Monoclinic MoSeTe from first principles

The starting structure is that of MoTe2 (P2_1/m), with half of the Te replaced by Se in one ordered arrangement.

Method
Structure relaxed by PBE+D3(BJ) in the program VASP.

Computing times, on virtual CPUs of a shared server
Method | k-points | One run
PBE+D3(BJ) (VASP) | 6×10×3 | 2.8 min on 8 CPUs
One run is the wall time to compute the 12-atom cell from scratch, at fixed geometry with those k-points, plus any analysis of its bands, orbitals and charges, which differs between methods.

The density of states is a broadened average over interpolated bands, and can be 20% or more from the value at the Fermi level itself.

Structure
The crystal is monoclinic (P21/m). Its primitive cell in POSCAR format:
MoSeTe
1.0
6.1398 0 -0.1642
0 3.3427 0
-1.2811 0 13.2314
Se Mo Te
4 4 4
Direct
0.1073 0.75 0.143
0.8927 0.25 0.857
0.0481 0.25 0.3968
0.9519 0.75 0.6032
0.3023 0.75 0.5042
0.6977 0.25 0.4958
0.1809 0.25 0.01
0.8191 0.75 0.99
0.5374 0.75 0.3455
0.4626 0.25 0.6545
0.6032 0.25 0.1135
0.3968 0.75 0.8865

Properties
Property | PBE+D3(BJ)
Formation energy (eV/atom) | −0.387
Volume per atom (Å³) | 22.57
Density of states within 0.4 eV of E_F (states/eV per atom) | 0.35

It has no band gap in PBE+D3(BJ).